Ga6Al2AsSb7 (Cm)

The starting structure is that of GaSb (P6_3mc), with 1/4 of the Ga replaced by Al and 1/8 of the Sb replaced by As in one ordered arrangement.

How was it computed?
The geometry is from r2SCAN (our DFT code, 500 eV cutoff) under symmetry constraints. Values from PBEsol (our DFT code) and the machine-learned potential MACE-MPA-0 follow a separate relaxation.

Computing times, on virtual CPUs of a shared AMD EPYC server
Method | k-points | One run
r2SCAN (our DFT code) | 6×4×6 | 3.1 min on 4 CPUs
r2SCAN (VASP) | 6×4×6 | not given
PBEsol (our DFT code) | 6×4×6 | 2.7 min on 4 CPUs
OFR2 (VASP) | 6×4×6 | not given
HSE06 (our DFT code) | 3×2×3 | 2.2 min on 2 CPUs
MACE-MPA-0 | n/a | under 1 s on 1 CPU
One run is the wall time to compute the 16-atom cell from scratch, at fixed geometry with those k-points, plus any analysis of its bands, orbitals and charges, which differs between methods. Semilocal runs correct the energies, forces and stresses of HSE06 (our DFT code) for a coarse k-mesh, and a single run's time leaves them out.

Where are the atoms?
The crystal is monoclinic, Cm (No. 8), with a = 29.240 Å, b = 4.291 Å, c = 7.423 Å, β = 104.7°. Its sites are Al 2a (0.1257, 0, 0.790), 2a (0.8719, 0, 0.553); Ga 2a (0.6261, 0, 0.296), 2a (0.9980, 0, 0.332), 2a (0.5007, 0, 0.834), 2a (0.3728, 0, 0.025), 2a (0.7503, 0, 0.083), 2a (0.2554, 0, 0.588); As 2a (0.3439, 0, 0.677); Sb 2a (0.7208, 0, 0.390), 2a (0.0924, 0, 0.424), 2a (0.2199, 0, 0.883), 2a (0.5945, 0, 0.930), 2a (0.4670, 0, 0.131), 2a (0.8435, 0, 0.176), 2a (0.9670, 0, 0.637).

What does the calculation predict?
Formation energy (eV/atom): r2SCAN gives −0.251, PBEsol gives −0.128, MACE-MPA-0 gives −0.188
Bulk modulus (GPa): MACE-MPA-0 gives 51

What is known of its stability?
At 0 K, MACE-MPA-0 finds no imaginary vibration in a supercell of 32 atoms.